MoCo4Cu (I422)

The starting structure is that of Al2Cu (I4/mcm), with Al replaced by Co and half of the Cu replaced by Mo in one ordered arrangement.

How was it computed?
Structure relaxed by r2SCAN in the program VASP. Relaxed separately: PBEsol (VASP) and the machine-learned potential PET-OMat-S.

Computing times, on virtual CPUs of a shared AMD EPYC server
Method | k-points | One run
r2SCAN (VASP) | 10×10×10 | not given
PBEsol (VASP) | 10×10×10 | not given
r2SCAN (our DFT code) | 10×10×10 | 2.4 min on 1 CPU
PET-OMat-S | n/a | under 1 s on 1 CPU
PBEsol+DMFT (w2dynamics) | 14×14×14 | not given
One run is the wall time to compute the 6-atom cell from scratch, at fixed geometry with those k-points, plus any analysis of its bands, orbitals and charges, which differs between methods. DMFT's k-points and times are for primitive cells, which can have fewer atoms, and one run covers its bands and all the iterations of its loop.

A machine-learned potential finds that this structure, once disturbed, distorts and gains at least 377 meV per atom. r2SCAN tends to overstate a metal's moments. Optical values are for the mean permittivity over polarisations, from direct transitions, broadened by 0.1 eV or more, and lack excitons, local fields and phonons. They have a k-mesh of their own (16×16×16), which can leave them a few per cent off. Free electrons have Gaussian fillings of 0.2 eV here, and an assumed damping of 0.1 eV. In tests on known metals, the reflectance of orange or red light was typically 5 points off, but up to 30 in coloured ones such as copper and gold. Bulk MoCo4Cu was computed with parallel spins. At its relaxed geometry under PBEsol, one antiparallel start ends within 15 meV per magnetic atom, so the true order is left open. That test may not hold for r2SCAN, which finds much larger moments.

What does the calculation predict?
Property | r2SCAN | PBEsol | PET-OMat-S
Formation energy (eV/atom) | 0.621 | 0.517 | 0.509
Spin moment per atom (μB) | 0.94 | 0.41 | n/a
Volume per atom (Å³) | 12.54 | 11.93 | 12.55
Reflectance at 589 nm (%) | 60.4 | 62.6 | n/a
Refractive index at 589 nm | 4.02 | 4.09 | n/a

It has no band gap in r2SCAN, and the states at the Fermi level are mainly Co d. In GPAW, PBEsol gives a refractive index at 589 nm of 3.75 (while in VASP it gives 4.09). The hybrid HSE06 in our DFT code has no result, as its electronic state failed the program's own checks. Dynamical mean-field theory (PBEsol+DMFT in w2dynamics; U = 7.3 eV and J = 0.88 eV on Co d; U = 3.2 eV and J = 0.53 eV on Mo d) describes the paramagnet at 600 K. Such results depend on U and J. The paramagnet is a Fermi liquid. It has a mass enhancement of 1.9 and no large unscreened d moment.

What is known of its stability?
At 0 K, PET-OMat-S finds it unstable, with imaginary vibration at the zone centre (down to 89i cm⁻¹). In r2SCAN it is unstable against its elements.

Where are the atoms?
Tetragonal, I422 (No. 97), with a = 5.569 Å, c = 4.851 Å
Co 8j (0.141, 0.359, 1/4)
Cu 2a (0, 0, 0)
Mo 2b (0, 0, 1/2)